Monoclinic Na2Ag7P3 from first principles

This crystal was derived from Cu3N (Pm-3m) by replacing N by P, then replacing Cu by Na, then replacing 77.8% of the Na by Ag in an ordered pattern.

r2SCAN: meta-GGA DFT (our DFT code), gave the structure
DD-PBE0: dielectric-dependent hybrid DFT (VASP), at the r2SCAN geometry

Computing times, on virtual CPUs of a shared AMD EPYC server
Method | k-points | One run
r2SCAN (our DFT code) | 4×4×3 | 85 s on 1 CPU
r2SCAN (VASP) | 4×4×3 | not given
OFR2 (VASP) | 4×4×3 | not given
r2SCAN+SOC (our DFT code) | 4×4×3 | 99 s on 2 CPUs
DD-PBE0 (VASP) | 2×2×2 | not given
One run is the wall time to compute the 12-atom cell from scratch, at fixed geometry with those k-points, plus any analysis of its bands, orbitals and charges, which differs between methods. One run of DD-PBE0 (VASP) leaves out the run for its permittivity.

The cell's proportions changed by 30% as it relaxed. A machine-learned potential finds that this structure, once disturbed, distorts and gains at least 34 meV per atom. The formation energy's elemental references include orthorhombic P. DD-PBE0 is a dielectric-dependent global hybrid on PBE, whose share of exact exchange is 1/ε∞. By the cell's electronic permittivity in r2SCAN, 1/ε∞ is 16.3%.

The crystal is monoclinic (C2/m). Its primitive cell in extended XYZ format, in Å:
12
Lattice="4.5074 -0.5228 5.1368 -0.5228 4.5074 5.1368 -4.6133 -4.6133 5.7189" pbc="T T T"
P -2.501 -2.501 8.488
P 1.872 1.872 7.504
P -2.307 -2.307 2.859
Ag -0.261 2.254 2.568
Ag -0.468 2.039 7.892
Ag -0.161 -2.668 8.101
Ag 2.254 -0.261 2.568
Ag 2.039 -0.468 7.892
Ag -2.668 -0.161 8.101
Ag 1.992 1.992 5.137
Na -2.601 -2.601 5.646
Na 1.972 1.972 10.347

Property | r2SCAN | DD-PBE0
Band gap (eV) | 0.94 | 1.56
Formation energy (eV/atom) | 0.036 | n/a
Volume per atom (Å³) | 29.42 | n/a

In r2SCAN the gap is direct in this ordered cell; the valence edge is mainly P p and Ag d; the conduction edge is mainly Ag p. The hybrid HSE06 in our DFT code has no result, as it relaxes the crystal to another structure. The machine-learned potential PET-OMat-S has no result, as it relaxes the crystal to another structure.

At 0 K, PBEsol in our DFT code finds it unstable, with imaginary vibration at the zone centre (down to 60i cm⁻¹). In r2SCAN it is unstable against its elements.